Relaxed structures: NaBC

In NaBC, one B atom in 18 was replaced by Si or Ge. All runs used one cell of 54 atoms, in which the atoms and the lattice relaxed.

Si substituting for B in NaBC (P63/mmc), 1 in 18, relaxed in r2SCAN (doubtful):
{"group": "P-6m2", "cell": {"a": 8.486, "c": 8.46}, "sites": [["B", "1b", 0, 0, 0.5], ["B", "1d", "1/3", "2/3", 0.5], ["B", "3j", 0.2213, 0.1107, 0], ["B", "3j", 0.2223, 0.4445, 0], ["B", "3j", 0.5553, 0.1106, 0], ["B", "6m", 0.0055, 0.3337, 0.5], ["C", "1a", 0, 0, 0], ["C", "1c", "1/3", "2/3", 0], ["C", "1e", "2/3", "1/3", 0], ["C", "3k", 0.222, 0.111, 0.5], ["C", "3k", 0.2222, 0.4443, 0.5], ["C", "3k", 0.5453, 0.0907, 0.5], ["C", "6l", 0.0004, 0.3334, 0], ["Na", "6n", 0.111, 0.222, 0.249], ["Na", "6n", 0.112, 0.556, 0.2485], ["Na", "6n", 0.4369, 0.2184, 0.2403], ["Si", "1f", "2/3", "1/3", 0.5]]}

Si substituting for B in NaBC (P63/mmc), 1 in 18, relaxed in PBEsol:
{"group": "P-6m2", "cell": {"a": 8.482, "c": 8.448}, "sites": [["B", "1d", "1/3", "2/3", 0.5], ["B", "1f", "2/3", "1/3", 0.5], ["B", "3j", 0.1112, 0.5556, 0], ["B", "3j", 0.1114, 0.2228, 0], ["B", "3j", 0.4454, 0.2227, 0], ["B", "6m", 0.0001, 0.3388, 0.5], ["C", "1a", 0, 0, 0], ["C", "1c", "1/3", "2/3", 0], ["C", "1e", "2/3", "1/3", 0], ["C", "3k", 0.1111, 0.5555, 0.5], ["C", "3k", 0.1217, 0.2434, 0.5], ["C", "3k", 0.4447, 0.2223, 0.5], ["C", "6l", 0, 0.3337, 0], ["Na", "6n", 0.2227, 0.4454, 0.2483], ["Na", "6n", 0.2296, 0.1148, 0.2399], ["Na", "6n", 0.5557, 0.1114, 0.2488], ["Si", "1b", 0, 0, 0.5]]}

Ge substituting for B in NaBC (P63/mmc), 1 in 18, relaxed in r2SCAN:
{"group": "P-6m2", "cell": {"a": 8.518, "c": 8.394}, "sites": [["B", "1c", "1/3", "2/3", 0], ["B", "1e", "2/3", "1/3", 0], ["B", "3k", 0.1112, 0.5556, 0.5], ["B", "3k", 0.1114, 0.2228, 0.5], ["B", "3k", 0.4455, 0.2227, 0.5], ["B", "6l", 0.0017, 0.3408, 0], ["C", "1b", 0, 0, 0.5], ["C", "1d", "1/3", "2/3", 0.5], ["C", "1f", "2/3", "1/3", 0.5], ["C", "3j", 0.1115, 0.5557, 0], ["C", "3j", 0.1256, 0.2511, 0], ["C", "3j", 0.4444, 0.2222, 0], ["C", "6m", 0.0001, 0.3338, 0.5], ["Ge", "1a", 0, 0, 0], ["Na", "6n", 0.2231, 0.4463, 0.252], ["Na", "6n", 0.2302, 0.1151, 0.2587], ["Na", "6n", 0.5557, 0.1114, 0.2505]]}

Ge substituting for B in NaBC (P63/mmc), 1 in 18, relaxed in PBEsol:
{"group": "P-6m2", "cell": {"a": 8.503, "c": 8.461}, "sites": [["B", "1c", "1/3", "2/3", 0], ["B", "1e", "2/3", "1/3", 0], ["B", "3k", 0.1112, 0.5556, 0.5], ["B", "3k", 0.1114, 0.2228, 0.5], ["B", "3k", 0.4454, 0.2227, 0.5], ["B", "6l", 0.0011, 0.3405, 0], ["C", "1b", 0, 0, 0.5], ["C", "1d", "1/3", "2/3", 0.5], ["C", "1f", "2/3", "1/3", 0.5], ["C", "3j", 0.1115, 0.5557, 0], ["C", "3j", 0.1256, 0.2513, 0], ["C", "3j", 0.4444, 0.2222, 0], ["C", "6m", 0.0001, 0.3337, 0.5], ["Ge", "1a", 0, 0, 0], ["Na", "6n", 0.2231, 0.4461, 0.2524], ["Na", "6n", 0.2299, 0.115, 0.2602], ["Na", "6n", 0.5557, 0.1114, 0.2511]]}
